Relaxed structures: ScAl2BiO6

In ScAl2BiO6, every Al atom was replaced by Ti, Fe or Y. Each began in the structure of ScAl2BiO6, and the atoms and the lattice relaxed within its symmetry.

ScAl2BiO6 (R3), relaxed in PBE (CP2K):
{"group": "R3", "cell": {"a": 5.282, "c": 13.401}, "sites": [["Al", "3a", 0, 0, 0.215], ["Al", "3a", 0, 0, 0.718], ["Bi", "3a", 0, 0, 0.9842], ["O", "9b", 0.0643, 0.7247, 0.7911], ["O", "9b", 0.1146, 0.348, 0.2871], ["Sc", "3a", 0, 0, 0.5022]]}

ScTi2BiO6 (R3), unstable to distortion according to a learned potential, relaxed in PBEsol (VASP):
{"group": "R3", "cell": {"a": 5.514, "c": 12.999}, "sites": [["Bi", "3a", 0, 0, 0.0307], ["O", "9b", 0.0007, 0.6289, 0.5391], ["O", "9b", 0.0168, 0.4268, 0.045], ["Sc", "3a", 0, 0, 0.4955], ["Ti", "3a", 0, 0, 0.2736], ["Ti", "3a", 0, 0, 0.7941]]}

Y2ScBiO6 (R3), relaxed in PBE (CP2K):
{"group": "R3", "cell": {"a": 5.778, "c": 15.189}, "sites": [["Bi", "3a", 0, 0, 0.0024], ["O", "9b", 0.0119, 0.6489, 0.7859], ["O", "9b", 0.065, 0.3797, 0.2789], ["Sc", "3a", 0, 0, 0.5122], ["Y", "3a", 0, 0, 0.2196], ["Y", "3a", 0, 0, 0.7253]]}

ScTi2BiO6 (R3), held on the lattice of ScAl2BiO6, spin-polarized, relaxed in PBEsol (VASP):
{"group": "R3", "cell": {"a": 5.224, "c": 13.174}, "sites": [["Bi", "3a", 0, 0, 0.0258], ["O", "9b", 0.0143, 0.4367, 0.043], ["O", "9b", 0.0168, 0.6377, 0.5439], ["Sc", "3a", 0, 0, 0.4958], ["Ti", "3a", 0, 0, 0.2755], ["Ti", "3a", 0, 0, 0.788]]}
